Relaxed structures: Ga5Al3AsSb7

One point defect at a time was put into Ga5Al3AsSb7: Ga-on-Al antisite (site 2 of 3); Ga-on-Al antisite (site 3 of 3); Ga vacancy (site 2 of 3). The perfect cell has 32 atoms. Its lattice was held, and the atoms relaxed.

Ga5Al3AsSb7 (Pmm2), relaxed in r2SCAN+D4:
{"group": "Pmm2", "cell": {"a": 4.293, "b": 8.594, "c": 12.097}, "sites": [["Al", "1c", 0.5, 0, 0.2365], ["Al", "1d", 0.5, 0.5, 0.2501], ["Al", "1d", 0.5, 0.5, 0.7539], ["As", "1a", 0, 0, 0.1257], ["Ga", "1c", 0.5, 0, 0.7505], ["Ga", "2g", 0, 0.2373, 0.0064], ["Ga", "2g", 0, 0.2478, 0.4981], ["Sb", "1a", 0, 0, 0.6252], ["Sb", "1b", 0, 0.5, 0.1238], ["Sb", "1b", 0, 0.5, 0.6243], ["Sb", "2h", 0.5, 0.2453, 0.8795], ["Sb", "2h", 0.5, 0.2454, 0.371]]}

A neutral Ga-on-Al antisite (site 2 of 3) in Ga5Al3AsSb7 (Pmm2), 32-atom cell, relaxed in r2SCAN:
32
Lattice="8.6212 0 0 0 -8.6285 0 -4.3106 0 -12.1469" pbc="T T T"
Sb -2.155 -6.508 -10.689
Sb 2.155 -6.513 -10.68
Sb -2.155 -2.12 -10.689
Sb 2.155 -2.116 -10.68
Al -2.155 -4.314 -9.158
Al 2.155 -4.314 -9.157
Ga -2.155 0 -9.123
Ga 2.155 0 -9.11
Sb 0 -4.314 -7.584
Sb 4.311 -4.314 -7.584
Sb -0.005 0 -7.591
Sb 4.315 0 -7.591
Ga -0.003 -6.488 -6.047
Ga 4.314 -6.488 -6.047
Ga -0.003 -2.141 -6.047
Ga 4.314 -2.141 -6.047
Sb 2.155 -6.51 -4.509
Sb 6.466 -6.501 -4.5
Sb 2.155 -2.118 -4.509
Sb 6.466 -2.127 -4.5
Al 2.155 -4.314 -3.041
Ga 6.466 -4.314 -3.039
Al 2.155 0 -2.874
Al 6.466 0 -2.87
Sb -0.009 -4.314 -1.512
Sb 4.319 -4.314 -1.512
As 0 0 -1.526
As 4.311 0 -1.526
Ga -0.004 -6.578 -0.08
Ga 4.315 -6.578 -0.08
Ga -0.004 -2.051 -0.08
Ga 4.315 -2.051 -0.08

A neutral Ga-on-Al antisite (site 2 of 3) in Ga5Al3AsSb7 (Pmm2), 32-atom cell, relaxed in PBEsol:
32
Lattice="8.5986 0 0 0 -8.6032 0 -4.2993 0 -12.0947" pbc="T T T"
Sb -2.15 -6.488 -10.644
Sb 2.15 -6.494 -10.635
Sb -2.15 -2.115 -10.644
Sb 2.15 -2.109 -10.635
Al -2.15 -4.302 -9.118
Al 2.15 -4.302 -9.117
Ga -2.15 0 -9.085
Ga 2.15 0 -9.07
Sb -0.005 0 -7.559
Sb 4.305 0 -7.559
Sb 0 -4.302 -7.549
Sb 4.299 -4.302 -7.549
Ga -0.004 -6.469 -6.021
Ga 4.303 -6.469 -6.021
Ga -0.004 -2.134 -6.021
Ga 4.303 -2.134 -6.021
Sb 2.15 -6.493 -4.491
Sb 6.449 -6.483 -4.481
Sb 2.15 -2.11 -4.491
Sb 6.449 -2.121 -4.481
Al 2.15 -4.302 -3.027
Ga 6.449 -4.302 -3.026
Al 2.15 0 -2.861
Al 6.449 0 -2.857
Sb -0.01 -4.302 -1.502
Sb 4.31 -4.302 -1.502
As 0 0 -1.519
As 4.299 0 -1.519
Ga -0.004 -6.558 -0.08
Ga 4.304 -6.558 -0.08
Ga -0.004 -2.045 -0.08
Ga 4.304 -2.045 -0.08

A neutral Ga-on-Al antisite (site 2 of 3) in Ga5Al3AsSb7 (Pmm2), 32-atom cell, relaxed in r2SCAN+D4:
32
Lattice="8.5869 0 0 0 -8.5939 0 -4.2935 0 -12.0975" pbc="T T T"
Sb -2.147 -6.482 -10.646
Sb 2.147 -6.487 -10.637
Sb -2.147 -2.112 -10.646
Sb 2.147 -2.107 -10.637
Al -2.147 -4.297 -9.122
Al 2.147 -4.297 -9.12
Ga -2.147 0 -9.085
Ga 2.147 0 -9.072
Sb 0 -4.297 -7.553
Sb 4.294 -4.297 -7.553
Sb -0.005 0 -7.56
Sb 4.298 0 -7.56
Ga -0.004 -6.461 -6.022
Ga 4.297 -6.461 -6.022
Ga -0.004 -2.133 -6.022
Ga 4.297 -2.133 -6.022
Sb 2.147 -6.485 -4.49
Sb 6.44 -6.476 -4.481
Sb 2.147 -2.109 -4.49
Sb 6.44 -2.118 -4.481
Al 2.147 -4.297 -3.028
Ga 6.44 -4.297 -3.026
Al 2.147 0 -2.861
Al 6.44 0 -2.857
Sb -0.009 -4.297 -1.504
Sb 4.302 -4.297 -1.504
As 0 0 -1.521
As 4.294 0 -1.521
Ga -0.004 -6.552 -0.08
Ga 4.298 -6.552 -0.08
Ga -0.004 -2.042 -0.08
Ga 4.298 -2.042 -0.08

A neutral Ga-on-Al antisite (site 3 of 3) in Ga5Al3AsSb7 (Pmm2), 32-atom cell, relaxed in r2SCAN:
32
Lattice="8.6212 0 0 0 -8.6285 0 -4.3106 0 -12.1469" pbc="T T T"
Sb -2.155 -6.513 -10.685
Sb 2.155 -6.51 -10.681
Sb -2.155 -2.116 -10.685
Sb 2.155 -2.118 -10.681
Al -2.155 -4.314 -9.159
Al 2.155 -4.314 -9.153
Ga -2.155 0 -9.118
Ga 2.155 0 -9.119
Sb -0.002 -4.314 -7.58
Sb 4.313 -4.314 -7.58
Sb 0 0 -7.596
Sb 4.31 0 -7.596
Ga 0.001 -6.494 -6.049
Ga 4.309 -6.494 -6.049
Ga 0.001 -2.134 -6.049
Ga 4.309 -2.134 -6.049
Sb 2.155 -6.511 -4.505
Sb 6.466 -6.507 -4.508
Sb 2.155 -2.117 -4.505
Sb 6.466 -2.122 -4.508
Al 2.155 -4.314 -3.038
Al 6.466 -4.314 -3.028
Al 2.155 0 -2.871
Ga 6.466 0 -2.899
Sb 0.002 -4.314 -1.502
Sb 4.309 -4.314 -1.502
As -0.004 0 -1.525
As 4.315 0 -1.525
Ga -0.003 -6.583 -0.078
Ga 4.314 -6.583 -0.078
Ga -0.003 -2.046 -0.078
Ga 4.314 -2.046 -0.078

A neutral Ga-on-Al antisite (site 3 of 3) in Ga5Al3AsSb7 (Pmm2), 32-atom cell, relaxed in PBEsol:
32
Lattice="8.5986 0 0 0 -8.6032 0 -4.2993 0 -12.0947" pbc="T T T"
Sb -2.15 -6.494 -10.641
Sb 2.15 -6.49 -10.636
Sb -2.15 -2.109 -10.641
Sb 2.15 -2.113 -10.636
Al -2.15 -4.302 -9.12
Al 2.15 -4.302 -9.112
Ga -2.15 0 -9.08
Ga 2.15 0 -9.08
Sb 0 0 -7.565
Sb 4.299 0 -7.565
Sb -0.003 -4.302 -7.544
Sb 4.302 -4.302 -7.544
Ga 0.001 -6.476 -6.023
Ga 4.298 -6.476 -6.023
Ga 0.001 -2.127 -6.023
Ga 4.298 -2.127 -6.023
Sb 2.15 -6.495 -4.487
Sb 6.449 -6.491 -4.489
Sb 2.15 -2.108 -4.487
Sb 6.449 -2.112 -4.489
Al 2.15 -4.302 -3.026
Al 6.449 -4.302 -3.016
Al 2.15 0 -2.855
Ga 6.449 0 -2.886
Sb 0.002 -4.302 -1.492
Sb 4.297 -4.302 -1.492
As -0.008 0 -1.52
As 4.307 0 -1.52
Ga -0.003 -6.563 -0.078
Ga 4.303 -6.563 -0.078
Ga -0.003 -2.04 -0.078
Ga 4.303 -2.04 -0.078

A neutral Ga-on-Al antisite (site 3 of 3) in Ga5Al3AsSb7 (Pmm2), 32-atom cell, relaxed in r2SCAN+D4:
32
Lattice="8.5869 0 0 0 -8.5939 0 -4.2935 0 -12.0975" pbc="T T T"
Sb -2.147 -6.487 -10.643
Sb 2.147 -6.484 -10.638
Sb -2.147 -2.107 -10.643
Sb 2.147 -2.11 -10.638
Al -2.147 -4.297 -9.123
Al 2.147 -4.297 -9.117
Ga -2.147 0 -9.081
Ga 2.147 0 -9.081
Sb 0 0 -7.565
Sb 4.293 0 -7.565
Sb -0.002 -4.297 -7.549
Sb 4.296 -4.297 -7.549
Ga 0.001 -6.468 -6.024
Ga 4.292 -6.468 -6.024
Ga 0.001 -2.126 -6.024
Ga 4.292 -2.126 -6.024
Sb 2.147 -6.486 -4.487
Sb 6.44 -6.482 -4.489
Sb 2.147 -2.108 -4.487
Sb 6.44 -2.112 -4.489
Al 2.147 -4.297 -3.025
Al 6.44 -4.297 -3.016
Al 2.147 0 -2.858
Ga 6.44 0 -2.886
Sb 0.002 -4.297 -1.494
Sb 4.292 -4.297 -1.494
As -0.005 0 -1.52
As 4.298 0 -1.52
Ga -0.003 -6.557 -0.078
Ga 4.297 -6.557 -0.078
Ga -0.003 -2.037 -0.078
Ga 4.297 -2.037 -0.078

A neutral Ga vacancy (site 2 of 3) in Ga5Al3AsSb7 (Pmm2), 32-atom cell, relaxed in r2SCAN:
31
Lattice="8.6212 0 0 0 -8.6285 0 -4.3106 0 -12.1469" pbc="T T T"
Sb -2.175 -6.523 -10.671
Sb 2.175 -6.523 -10.671
Sb -2.154 -2.125 -10.671
Sb 2.154 -2.125 -10.671
Al -2.202 -4.323 -9.124
Al 2.202 -4.323 -9.124
Ga -2.215 -0.017 -9.074
Ga 2.215 -0.017 -9.074
Sb 0 -4.305 -7.584
Sb 0 -0.006 -7.597
Sb 4.311 -4.217 -7.488
Sb 4.311 -0.154 -7.443
Ga 0 -6.484 -6.063
Ga 4.311 -6.484 -6.053
Ga 0 -2.138 -6.02
Sb 2.319 -2.089 -4.632
Sb 6.302 -2.089 -4.632
Sb 2.155 -6.503 -4.494
Sb 6.466 -6.503 -4.494
Al 2.175 -4.252 -3.093
Al 6.446 -4.252 -3.093
Al 2.157 -0.04 -2.9
Al 6.464 -0.04 -2.9
Sb 0 -4.28 -1.538
Sb 4.311 -4.322 -1.499
As 0 -0.007 -1.537
As 4.311 -0.006 -1.533
Ga 0 -6.573 -0.116
Ga 4.311 -6.605 -0.068
Ga 0 -2.036 -0.071
Ga 4.311 -2.046 -0.078

A neutral Ga vacancy (site 2 of 3) in Ga5Al3AsSb7 (Pmm2), 32-atom cell, relaxed in PBEsol:
31
Lattice="8.5986 0 0 0 -8.6032 0 -4.2993 0 -12.0947" pbc="T T T"
Sb -2.181 -6.504 -10.614
Sb 2.181 -6.504 -10.614
Sb -2.147 -2.117 -10.626
Sb 2.147 -2.117 -10.626
Al -2.225 -4.304 -9.07
Al 2.225 -4.304 -9.07
Ga -2.24 -0.021 -9.018
Ga 2.24 -0.021 -9.018
Sb 0 -4.284 -7.557
Sb 0 -0.014 -7.574
Sb 4.299 -4.101 -7.392
Sb 4.299 -0.251 -7.349
Ga 4.299 -6.464 -6.075
Ga 0 -6.466 -6.027
Ga 0 -2.133 -5.951
Sb 2.401 -2.081 -4.669
Sb 6.198 -2.081 -4.669
Sb 2.163 -6.486 -4.486
Sb 6.435 -6.486 -4.486
Al 2.173 -4.222 -3.089
Al 6.425 -4.222 -3.089
Al 2.157 -0.061 -2.898
Al 6.442 -0.061 -2.898
As 0 -0.014 -1.551
Sb 0 -4.265 -1.546
Sb 4.299 -4.316 -1.486
As 4.299 -0.001 -1.524
Ga 0 -6.556 -0.131
Ga 0 -2.031 -0.074
Ga 4.299 -2.039 -0.079
Ga 4.299 -6.587 -0.045

A neutral Ga vacancy (site 2 of 3) in Ga5Al3AsSb7 (Pmm2), 32-atom cell, relaxed in r2SCAN+D4:
31
Lattice="8.5869 0 0 0 -8.5939 0 -4.2935 0 -12.0975" pbc="T T T"
Sb -2.172 -6.499 -10.623
Sb 2.172 -6.499 -10.623
Sb -2.146 -2.118 -10.628
Sb 2.146 -2.118 -10.628
Al -2.198 -4.305 -9.083
Al 2.198 -4.305 -9.083
Ga -2.212 -0.022 -9.032
Ga 2.212 -0.022 -9.032
Sb 0 -4.287 -7.554
Sb 0 -0.007 -7.567
Sb 4.293 -4.18 -7.44
Sb 4.293 -0.175 -7.392
Ga 0 -6.457 -6.039
Ga 4.293 -6.457 -6.031
Ga 0 -2.13 -5.993
Sb 2.33 -2.077 -4.631
Sb 6.257 -2.077 -4.631
Sb 2.147 -6.477 -4.475
Sb 6.44 -6.477 -4.475
Al 2.171 -4.229 -3.086
Al 6.416 -4.229 -3.086
Al 2.151 -0.043 -2.891
Al 6.435 -0.043 -2.891
Sb 0 -4.258 -1.539
Sb 4.293 -4.307 -1.49
As 0 -0.01 -1.538
As 4.293 -0.005 -1.526
Ga 4.293 -6.58 -0.06
Ga 0 -6.546 -0.123
Ga 0 -2.027 -0.073
Ga 4.293 -2.037 -0.078
